Relaxed structures: Ru8Ge

In Ru8Ge, a fraction x of the Ge atoms was replaced by Si. Every composition used one cell of 18 atoms with 2 of these sites, and the atoms and the lattice relaxed.

Ru8Ge (C2/m), relaxed in r2SCAN (VASP):
{"group": "C2/m", "cell": {"a": 8.92, "b": 8.07, "c": 3.802, "beta": 115.22}, "sites": [["Ge", "2a", 0, 0, 0], ["Ru", "4g", 0, 0.3404, 0], ["Ru", "4i", 0.1596, 0.5, 0.6595], ["Ru", "8j", 0.173, 0.173, 0.673]]}

Ru8Ge (started in C2/m), relaxed in PBEsol (VASP) (doubtful: it relaxed to a cell whose proportions differ from the given one's by over 8%):
{"group": "I4/mmm", "cell": {"a": 8.024, "c": 3.78}, "sites": [["Ge", "2a", 0, 0, 0], ["Ru", "8h", 0.1729, 0.1729, 0.5], ["Ru", "8i", 0, 0.3401, 0]]}

Ru16SiGe (C2/m), relaxed in PBEsol (VASP) (doubtful: it relaxed to a cell whose proportions differ from the given one's by over 8%):
{"group": "C2/m", "cell": {"a": 8.847, "b": 8.004, "c": 7.54, "beta": 115.21}, "sites": [["Ge", "2c", 0, 0, 0.5], ["Ru", "4g", 0, 0.338, 0], ["Ru", "4h", 0, 0.34, 0.5], ["Ru", "4i", 0.1597, 0.5, 0.3298], ["Ru", "4i", 0.1624, 0.5, 0.831], ["Ru", "8j", 0.1712, 0.1713, 0.8378], ["Ru", "8j", 0.1723, 0.1721, 0.3341], ["Si", "2a", 0, 0, 0]]}

Ru8Si (C2/m), relaxed in r2SCAN (VASP):
{"group": "C2/m", "cell": {"a": 8.872, "b": 8.027, "c": 3.78, "beta": 115.2}, "sites": [["Ru", "4g", 0, 0.3379, 0], ["Ru", "4i", 0.1621, 0.5, 0.6619], ["Ru", "8j", 0.1706, 0.1705, 0.6708], ["Si", "2a", 0, 0, 0]]}

Ru8Si (C2/m), relaxed in PBEsol (VASP) (doubtful: it relaxed to a cell whose proportions differ from the given one's by over 8%):
{"group": "C2/m", "cell": {"a": 8.825, "b": 7.984, "c": 3.758, "beta": 115.19}, "sites": [["Ru", "4g", 0, 0.3377, 0], ["Ru", "4i", 0.1622, 0.5, 0.662], ["Ru", "8j", 0.1706, 0.1705, 0.6708], ["Si", "2a", 0, 0, 0]]}
